Relaxed structures: Hf2TiO6

Hydrostatic pressure was applied to Hf2TiO6. The atoms and the lattice relaxed at each pressure.

Hf2TiO6 (I4/mmm), unstable to distortion according to a learned potential, relaxed in PBEsol (Quantum ESPRESSO):
{"group": "I4/mmm", "cell": {"a": 3.508, "c": 14.882}, "sites": [["Hf", "4e", 0, 0, 0.3353], ["O", "4d", 0, 0.5, 0.25], ["O", "8g", 0, 0.5, 0.0799], ["Ti", "2a", 0, 0, 0]]}

Hf2TiO6 (I4/mmm), at 4 GPa, relaxed in PBEsol (Quantum ESPRESSO):
{"group": "I4/mmm", "cell": {"a": 3.49, "c": 14.811}, "sites": [["Hf", "4e", 0, 0, 0.3354], ["O", "4d", 0, 0.5, 0.25], ["O", "8g", 0, 0.5, 0.0798], ["Ti", "2a", 0, 0, 0]]}

Hf2TiO6 (I4/mmm), at 8 GPa, relaxed in PBEsol (Quantum ESPRESSO):
{"group": "I4/mmm", "cell": {"a": 3.474, "c": 14.744}, "sites": [["Hf", "4e", 0, 0, 0.3354], ["O", "4d", 0, 0.5, 0.25], ["O", "8g", 0, 0.5, 0.0797], ["Ti", "2a", 0, 0, 0]]}

Hf2TiO6 (I4/mmm), at 16 GPa, relaxed in PBEsol (Quantum ESPRESSO):
{"group": "I4/mmm", "cell": {"a": 3.445, "c": 14.623}, "sites": [["Hf", "4e", 0, 0, 0.3354], ["O", "4d", 0, 0.5, 0.25], ["O", "8g", 0, 0.5, 0.0795], ["Ti", "2a", 0, 0, 0]]}
